Relaxed structures: TaC

In TaC, one C atom in 16 was replaced by B, N or O. All runs used one cell of 32 atoms, in which the atoms and the lattice relaxed.

TaC (Fm-3m), relaxed in MS2 (VASP):
{"group": "Fm-3m", "cell": {"a": 4.447}, "sites": [["C", "4b", 0, 0, 0.5], ["Ta", "4a", 0, 0, 0]]}

B substituting for C in TaC (Fm-3m), 1 in 16, relaxed in PBE (Quantum ESPRESSO):
{"group": "Im-3m", "cell": {"a": 8.964}, "sites": [["B", "2a", 0, 0, 0], ["C", "6b", 0, 0, 0.5], ["C", "24h", 0, 0.2504, 0.2504], ["Ta", "8c", 0.25, 0.25, 0.25], ["Ta", "12d", 0, 0.25, 0.5], ["Ta", "12e", 0, 0, 0.2507]]}

N substituting for C in TaC (Fm-3m), 1 in 16, relaxed in PBE (Quantum ESPRESSO):
{"group": "Im-3m", "cell": {"a": 8.945}, "sites": [["C", "6b", 0, 0, 0.5], ["C", "24h", 0, 0.2493, 0.2493], ["N", "2a", 0, 0, 0], ["Ta", "8c", 0.25, 0.25, 0.25], ["Ta", "12d", 0, 0.25, 0.5], ["Ta", "12e", 0, 0, 0.2573]]}

O substituting for C in TaC (Fm-3m), 1 in 16, relaxed in PBE (Quantum ESPRESSO):
{"group": "Im-3m", "cell": {"a": 8.963}, "sites": [["C", "6b", 0, 0, 0.5], ["C", "24h", 0, 0.2481, 0.2481], ["O", "2a", 0, 0, 0], ["Ta", "8c", 0.25, 0.25, 0.25], ["Ta", "12d", 0, 0.25, 0.5], ["Ta", "12e", 0, 0, 0.2667]]}

O substituting for C in TaC (Fm-3m), 1 in 16, relaxed in MS2 (VASP):
{"group": "Im-3m", "cell": {"a": 8.907}, "sites": [["C", "6b", 0, 0, 0.5], ["C", "24h", 0, 0.2481, 0.2481], ["O", "2a", 0, 0, 0], ["Ta", "8c", 0.25, 0.25, 0.25], ["Ta", "12d", 0, 0.25, 0.5], ["Ta", "12e", 0, 0, 0.2669]]}
